Relaxed structures: WInO4

Films of WInO4 with (010) faces were cut to different thicknesses. Each has the bulk's composition, and bare surfaces. Indices refer to the conventional cell of the ordered crystal (P21/c). On the tetragonal axes of the simpler crystal in which In and W aren't told apart, (010) is of the type {100}. The in-plane lattice was held at the bulk's, and all atoms relaxed.

WInO4 (P21/c), relaxed in r2SCAN+rVV10:
{"group": "P2_1/c", "cell": {"a": 5.696, "b": 4.74, "c": 5.688, "beta": 110.7}, "sites": [["In", "2a", 0, 0, 0], ["O", "4e", 0.174, 0.1721, 0.3724], ["O", "4e", 0.3738, 0.7232, 0.6843], ["W", "2d", 0.5, 0, 0.5]]}

The (010) surface of WInO4 (P21/c), 7.2 Å film, relaxed in r2SCAN:
18
Lattice="5.6966 -0.0094 0 -2.0209 5.3474 0 0 0 19.8785" pbc="T T F"
O -0.502 3.7 6.39
O 3.127 1.89 6.557
W 4.425 2.577 7.55
In 0.83 5.161 7.485
O 4.881 0.867 8.149
O 0.482 3.245 8.729
O 3.336 3.449 8.796
O 1.803 0.878 9.168
In 0 0 9.939
W 1.838 2.669 9.939
O 1.872 4.46 10.71
O 0.34 1.889 11.082
O 3.194 2.093 11.149
O -1.205 4.471 11.729
W -0.75 2.761 12.329
In 2.846 0.177 12.393
O 0.549 3.448 13.321
O 4.177 1.638 13.488

The (010) surface of WInO4 (P21/c), 7.2 Å film, relaxed in PBEsol:
18
Lattice="5.6804 0.0004 0 -2.0059 5.3544 0 0 0 19.8785" pbc="T T F"
O -0.484 3.685 6.384
O 3.144 1.879 6.539
In 0.851 5.163 7.471
W 4.428 2.58 7.553
O 4.894 0.866 8.141
O 0.463 3.227 8.733
O 3.309 3.452 8.779
O 1.813 0.899 9.183
In 0 0 9.939
W 1.837 2.677 9.939
O 1.861 4.456 10.695
O 0.366 1.903 11.099
O 3.212 2.128 11.145
O -1.219 4.489 11.737
W -0.753 2.775 12.326
In 2.823 0.192 12.408
O 0.53 3.475 13.34
O 4.159 1.669 13.495

The (010) surface of WInO4 (P21/c), 7.2 Å film, relaxed in r2SCAN+rVV10:
18
Lattice="5.6882 -0.0029 0 -2.0119 5.3285 0 0 0 19.8785" pbc="T T F"
O -0.499 3.701 6.398
O 3.116 1.893 6.568
In 0.836 5.149 7.497
W 4.421 2.579 7.554
O 4.877 0.867 8.146
O 0.479 3.237 8.733
O 3.332 3.448 8.8
O 1.805 0.87 9.169
In 0 0 9.939
W 1.838 2.663 9.939
O 1.871 4.456 10.709
O 0.344 1.878 11.078
O 3.198 2.089 11.146
O -1.2 4.459 11.732
W -0.745 2.746 12.325
In 2.84 0.177 12.382
O 0.56 3.433 13.31
O 4.176 1.624 13.48
